Relaxed structures: RuIrNiAl3

In RuIrNiAl3, every Ir atom was replaced by Co or Rh. Each began in the structure of RuIrNiAl3, and the atoms and the lattice relaxed within its symmetry.

RuIrNiAl3 (P4mm), relaxed in PBEsol (VASP):
{"group": "P4mm", "cell": {"a": 2.976, "c": 8.66}, "sites": [["Al", "1a", 0, 0, 0.3411], ["Al", "1a", 0, 0, 0.669], ["Al", "1a", 0, 0, 0.9901], ["Ir", "1b", 0.5, 0.5, 0.1592], ["Ni", "1b", 0.5, 0.5, 0.8333], ["Ru", "1b", 0.5, 0.5, 0.5073]]}

RuIrNiAl3 (P4mm), relaxed in LDA (GPAW):
{"group": "P4mm", "cell": {"a": 2.954, "c": 8.595}, "sites": [["Al", "1a", 0, 0, 0.3409], ["Al", "1a", 0, 0, 0.67], ["Al", "1a", 0, 0, 0.9893], ["Ir", "1b", 0.5, 0.5, 0.1588], ["Ni", "1b", 0.5, 0.5, 0.8334], ["Ru", "1b", 0.5, 0.5, 0.5076]]}

RuCoNiAl3 (P4mm), relaxed in LDA (GPAW):
{"group": "P4mm", "cell": {"a": 2.901, "c": 8.432}, "sites": [["Al", "1a", 0, 0, 0.0025], ["Al", "1a", 0, 0, 0.3266], ["Al", "1a", 0, 0, 0.6714], ["Co", "1b", 0.5, 0.5, 0.1588], ["Ni", "1b", 0.5, 0.5, 0.8398], ["Ru", "1b", 0.5, 0.5, 0.501]]}

RuCoNiAl3 (P4mm), held on the lattice of RuIrNiAl3, relaxed in PBEsol (VASP):
{"group": "P4mm", "cell": {"a": 2.976, "c": 8.66}, "sites": [["Al", "1a", 0, 0, 0.0032], ["Al", "1a", 0, 0, 0.329], ["Al", "1a", 0, 0, 0.6683], ["Co", "1b", 0.5, 0.5, 0.1592], ["Ni", "1b", 0.5, 0.5, 0.8394], ["Ru", "1b", 0.5, 0.5, 0.5009]]}

RuCoNiAl3 (P4mm), held on the lattice of RuIrNiAl3, relaxed in LDA (GPAW):
{"group": "P4mm", "cell": {"a": 2.954, "c": 8.596}, "sites": [["Al", "1a", 0, 0, 0.003], ["Al", "1a", 0, 0, 0.3281], ["Al", "1a", 0, 0, 0.6694], ["Co", "1b", 0.5, 0.5, 0.1587], ["Ni", "1b", 0.5, 0.5, 0.8397], ["Ru", "1b", 0.5, 0.5, 0.501]]}
